Relaxed structures: SrMg6In6

One point defect at a time was put into SrMg6In6: Mg vacancy (site 2 of 2); In-on-Mg antisite (site 2 of 2); In interstitial. The perfect cell has 26 atoms. Its lattice was held, and the atoms relaxed.

SrMg6In6 (C2/m), relaxed in r2SCAN:
{"group": "C2/m", "cell": {"a": 12.097, "b": 9.854, "c": 6.263, "beta": 121.18}, "sites": [["In", "4g", 0, 0.3501, 0], ["In", "4i", 0.1533, 0.5, 0.655], ["In", "4i", 0.1833, 0, 0.6852], ["Mg", "4e", 0.25, 0.25, 0], ["Mg", "4f", 0.25, 0.25, 0.5], ["Mg", "4h", 0, 0.238, 0.5], ["Sr", "2a", 0, 0, 0]]}

SrMg6In6 (C2/m), relaxed in PBEsol:
{"group": "C2/m", "cell": {"a": 12.001, "b": 9.827, "c": 6.215, "beta": 121.19}, "sites": [["In", "4g", 0, 0.3499, 0], ["In", "4i", 0.1526, 0.5, 0.6538], ["In", "4i", 0.1851, 0, 0.6871], ["Mg", "4e", 0.25, 0.25, 0], ["Mg", "4f", 0.25, 0.25, 0.5], ["Mg", "4h", 0, 0.2361, 0.5], ["Sr", "2a", 0, 0, 0]]}

SrMg6In6 (C2/m), relaxed in r2SCAN+D3(BJ):
{"group": "C2/m", "cell": {"a": 11.994, "b": 9.798, "c": 6.196, "beta": 121.11}, "sites": [["In", "4g", 0, 0.3499, 0], ["In", "4i", 0.1535, 0.5, 0.6518], ["In", "4i", 0.1837, 0, 0.6821], ["Mg", "4e", 0.25, 0.25, 0], ["Mg", "4f", 0.25, 0.25, 0.5], ["Mg", "4h", 0, 0.2377, 0.5], ["Sr", "2a", 0, 0, 0]]}

A neutral Mg vacancy (site 2 of 2) in SrMg6In6 (C2/m), 26-atom cell, relaxed in r2SCAN:
25
Lattice="3.1315 4.927 -5.1747 -3.1315 4.927 5.1747 9.3946 4.927 5.1747" pbc="T T T"
Mg 1.671 7.351 -2.623
In 3.265 4.956 -1.583
Mg 3.239 7.537 -0.069
In 0.025 3.467 -0.004
In 0.036 6.427 -0.024
In 6.238 6.387 0.004
Mg 9.396 7.539 -0.004
Sr 6.258 9.865 0.022
In 2.998 4.898 1.583
In 9.408 9.85 1.982
In 3.051 9.913 2.041
Mg 4.592 2.503 2.623
Mg -1.541 7.385 2.6
Mg 1.566 7.391 2.587
Mg 4.673 7.396 2.575
Mg 7.829 7.391 2.587
In 0.081 4.868 3.134
In 6.25 4.931 3.193
In 6.239 9.857 3.592
Mg -0.107 7.244 5.244
Mg 6.262 7.242 5.178
In 3.095 8.354 5.198
In 6.287 9.851 6.757
Mg 4.697 7.391 7.762
Sr 6.268 9.843 10.327

A neutral Mg vacancy (site 2 of 2) in SrMg6In6 (C2/m), 26-atom cell, relaxed in PBEsol:
25
Lattice="3.1075 4.9133 -5.1331 -3.1075 4.9133 5.1331 9.3226 4.9133 5.1331" pbc="T T T"
Mg 1.671 7.323 -2.608
In 3.237 4.941 -1.567
Mg 3.229 7.539 -0.072
In 0.031 3.451 0.004
In 0.041 6.406 -0.03
In 6.184 6.376 -0.004
Mg 9.324 7.535 -0.003
Sr 6.211 9.843 0.029
In 2.979 4.886 1.567
In 9.336 9.822 1.974
In 3.014 9.889 2.042
Mg 4.544 2.504 2.608
Mg -1.526 7.362 2.574
Mg 1.554 7.37 2.567
Mg 4.634 7.378 2.559
Mg 7.769 7.37 2.567
In 0.094 4.851 3.091
In 6.201 4.918 3.16
In 6.183 9.832 3.567
Mg 6.214 7.205 5.136
Mg -0.122 7.201 5.206
In 3.066 8.333 5.163
In 6.247 9.821 6.699
Mg 4.661 7.37 7.7
Sr 6.219 9.81 10.237

A neutral Mg vacancy (site 2 of 2) in SrMg6In6 (C2/m), 26-atom cell, relaxed in r2SCAN+D3(BJ):
25
Lattice="3.0982 4.8991 -5.1346 -3.0982 4.8991 5.1346 9.2947 4.8991 5.1346" pbc="T T T"
Mg 1.659 7.307 -2.605
In 3.237 4.93 -1.574
Mg 3.206 7.498 -0.069
In 0.027 3.442 0
In 0.034 6.391 -0.026
In 6.17 6.356 0
Mg 9.295 7.501 -0.004
Sr 6.189 9.81 0.024
In 2.96 4.868 1.574
In 9.307 9.794 1.97
In 3.016 9.859 2.022
Mg 4.537 2.491 2.605
Mg -1.524 7.343 2.579
Mg 1.549 7.349 2.567
Mg 7.746 7.349 2.567
Mg 4.623 7.354 2.555
In 0.083 4.838 3.112
In 6.184 4.903 3.164
In 6.172 9.802 3.564
Mg 6.196 7.196 5.138
Mg -0.107 7.199 5.203
In 3.064 8.306 5.16
In 6.221 9.794 6.705
Mg 4.647 7.349 7.702
Sr 6.204 9.786 10.245

A neutral In-on-Mg antisite (site 2 of 2) in SrMg6In6 (C2/m), 26-atom cell, relaxed in r2SCAN:
26
Lattice="3.1315 4.927 -5.1747 -3.1315 4.927 5.1747 9.3946 4.927 5.1747" pbc="T T T"
In 2.983 4.895 -1.555
In 0.033 6.408 0.007
Mg 3.14 7.515 -0.022
Mg 9.39 7.488 -0.002
Sr 0.026 9.856 0.031
In 6.292 6.394 0.052
In 3.28 4.959 1.555
In 9.379 9.866 1.837
In 3.181 9.813 1.891
In 1.566 2.464 2.587
Mg 1.566 7.391 2.587
Mg 4.719 7.384 2.6
Mg 7.829 7.391 2.587
Mg 10.939 7.397 2.575
Mg 4.7 12.307 2.598
In 6.279 4.915 3.337
In -0.049 4.968 3.283
In 6.28 9.856 3.58
Sr 3.105 4.925 5.143
In 9.366 8.387 5.123
Mg -0.008 7.266 5.196
Mg 6.268 7.294 5.177
In 3.099 8.373 5.167
In 6.246 9.852 6.769
Mg 4.697 7.391 7.762
Mg 7.827 7.402 7.752

A neutral In-on-Mg antisite (site 2 of 2) in SrMg6In6 (C2/m), 26-atom cell, relaxed in PBEsol:
26
Lattice="3.1075 4.9133 -5.1331 -3.1075 4.9133 5.1331 9.3226 4.9133 5.1331" pbc="T T T"
Mg 7.768 7.366 -2.555
In 2.993 4.883 -1.541
In 0.034 6.394 0.004
In 6.24 6.375 0.047
Mg 3.118 7.515 -0.019
Mg 9.321 7.483 -0.002
Sr 0.029 9.831 0.032
In 3.222 4.944 1.541
In 9.303 9.838 1.843
In 3.154 9.788 1.905
In 1.554 2.457 2.567
Mg 1.554 7.37 2.567
Mg 4.68 7.357 2.578
Mg 7.769 7.37 2.567
Mg 10.858 7.383 2.555
In -0.046 4.952 3.229
In 6.235 4.902 3.29
In 6.227 9.828 3.556
Sr 3.079 4.909 5.101
Mg 6.217 7.257 5.135
In 3.073 8.346 5.129
In 9.298 8.365 5.086
Mg -0.01 7.225 5.152
In 6.203 9.825 6.71
Mg 4.661 7.37 7.7
Mg 7.77 7.374 7.688

A neutral In-on-Mg antisite (site 2 of 2) in SrMg6In6 (C2/m), 26-atom cell, relaxed in r2SCAN+D3(BJ):
26
Lattice="3.0982 4.8991 -5.1346 -3.0982 4.8991 5.1346 9.2947 4.8991 5.1346" pbc="T T T"
In 2.955 4.866 -1.545
In 0.031 6.373 0.007
Mg 9.291 7.446 -0.002
Mg 3.104 7.476 -0.02
Sr 0.025 9.8 0.031
In 6.225 6.36 0.051
In 3.242 4.932 1.545
In 9.279 9.81 1.825
In 3.148 9.758 1.881
In 1.549 2.45 2.567
Mg 1.549 7.349 2.567
Mg 4.668 7.341 2.581
Mg 7.746 7.349 2.567
Mg 10.823 7.356 2.554
Mg 4.65 12.238 2.578
In -0.05 4.94 3.253
In 6.213 4.888 3.309
In 6.213 9.801 3.549
Sr 3.073 4.897 5.103
Mg 6.2 7.251 5.137
In 3.068 8.324 5.128
In 9.266 8.338 5.084
Mg -0.006 7.221 5.154
In 6.18 9.796 6.72
Mg 4.647 7.349 7.702
Mg 7.742 7.359 7.692

A neutral In interstitial in SrMg6In6 (C2/m), 26-atom cell, relaxed in r2SCAN:
27
Lattice="3.1315 4.927 -5.1747 -3.1315 4.927 5.1747 9.3946 4.927 5.1747" pbc="T T T"
Mg 1.685 2.608 -2.647
Mg 1.685 7.246 -2.647
Mg 4.794 7.373 -2.591
In 3.38 4.927 -1.619
Mg 3.174 7.462 -0.071
In 6.16 6.471 -0.002
Sr 6.298 9.854 0.021
In 0.233 3.369 0.09
In 0.233 6.485 0.09
In 9.62 9.854 1.316
In 2.973 4.927 1.543
In 3.114 9.854 1.587
Mg 7.975 7.151 2.346
Mg 4.705 2.652 2.547
Mg 4.705 7.202 2.547
Mg 1.662 7.408 2.584
In 0.091 4.927 3.254
In 6.354 4.927 3.433
In 7.849 9.854 3.534
In 5.068 9.854 3.762
Mg 6.514 7.472 5.009
Mg 6.514 12.236 5.009
Sr -2.977 4.927 5.126
Mg 0.043 7.319 5.104
In 3.028 8.31 5.173
In 6.747 9.854 6.861
Mg 4.844 7.63 7.52

A neutral In interstitial in SrMg6In6 (C2/m), 26-atom cell, relaxed in PBEsol:
27
Lattice="3.1075 4.9133 -5.1331 -3.1075 4.9133 5.1331 9.3226 4.9133 5.1331" pbc="T T T"
Mg 1.635 2.641 -2.61
Mg 1.635 7.186 -2.61
In 3.328 4.913 -1.567
In 5.939 6.441 0.01
Mg 3.099 7.512 -0.034
Sr 6.198 9.827 0.013
In 0.257 3.395 0.104
In 0.257 6.432 0.104
In 9.538 9.827 1.172
In 3.09 4.913 1.577
In 3.106 9.827 1.746
Mg 7.902 7.134 2.147
Mg 1.622 2.468 2.578
Mg 4.666 2.528 2.607
Mg 4.666 7.299 2.607
Mg 1.622 7.359 2.578
In 0.076 4.913 3.196
In 6.277 4.913 3.273
In 7.818 9.827 3.388
In 5.075 9.827 4.059
Mg 6.672 7.427 4.894
Mg 6.672 12.227 4.894
Sr -2.923 4.913 5.082
Mg -0.009 7.228 5.099
In 2.831 8.299 5.143
In 6.705 9.827 6.809
Mg 4.795 7.606 7.28

A neutral In interstitial in SrMg6In6 (C2/m), 26-atom cell, relaxed in r2SCAN+D3(BJ):
27
Lattice="3.0982 4.8991 -5.1346 -3.0982 4.8991 5.1346 9.2947 4.8991 5.1346" pbc="T T T"
Mg 1.668 2.586 -2.628
Mg 1.668 7.212 -2.628
Mg 4.743 7.329 -2.572
In 3.332 4.899 -1.616
Mg 3.145 7.417 -0.071
In 6.095 6.439 0.006
Sr 6.236 9.798 0.027
In 0.234 3.345 0.086
In 0.234 6.453 0.086
In 9.526 9.798 1.306
In 2.953 4.899 1.538
In 3.078 9.798 1.566
Mg 7.892 7.119 2.336
Mg 4.654 2.631 2.528
Mg 4.654 7.167 2.528
Mg 1.645 7.368 2.563
In 0.094 4.899 3.233
In 6.285 4.899 3.393
In 7.767 9.798 3.511
In 5.009 9.798 3.73
Mg 6.437 7.425 4.973
Mg 6.437 12.172 4.973
Sr -2.945 4.899 5.077
Mg 0.047 7.28 5.064
In 2.997 8.259 5.141
In 6.663 9.798 6.801
Mg 4.794 7.578 7.47
